Computed properties of Bi2YAlO6 (P4/mmm)

This crystal was built from La2ScAlO6 (P4/mmm; itself made from LaAlO3 by substitution) by replacing La by Bi, then replacing Sc by Y.

Method
VASP relaxed the cell in PBE, with PBE PAW potentials (O, Al, Y_sv, Bi_d), a 520 eV cutoff, Gaussian smearing of 0.1 eV. A copy was also relaxed with the machine-learned potential MACE-MPA-0.

Computing times, on virtual CPUs of a shared server
Method | k-points | One run
PBE (VASP) | 9×9×4 | 3.6 min on 1 CPU
MACE-MPA-0 | n/a | under 1 s on 1 CPU
One run is the wall time to compute the 10-atom cell from scratch, at fixed geometry with those k-points, plus any analysis of its bands, orbitals and charges, which differs between methods.

A machine-learned potential finds that this structure, once disturbed, distorts and gains at least 353 meV per atom.

Properties
Property | Method and value
Formation energy (eV/atom) | PBE gives −1.819, MACE-MPA-0 gives −1.966
Volume per atom (Å³) | PBE gives 13.64, MACE-MPA-0 gives 13.80

It has no band gap in PBE.

Stability
At 0 K, MACE-MPA-0 finds it unstable, with imaginary vibration at the zone centre (down to 279i cm⁻¹).

Structure
The crystal is tetragonal (P4/mmm). Its primitive cell in POSCAR format:
Bi2YAlO6
1.0
4.1481 0 0
0 4.1481 0
0 0 7.9286
O Al Y Bi
6 1 1 2
Direct
0.5 0 0
0 0.5 0
0 0 0.277
0.5 0 0.5
0 0.5 0.5
0 0 0.723
0 0 0.5
0 0 0
0.5 0.5 0.2685
0.5 0.5 0.7315

Y has 6 O at 2.07 to 2.20 Å; Al has 6 O at 1.77 to 2.07 Å.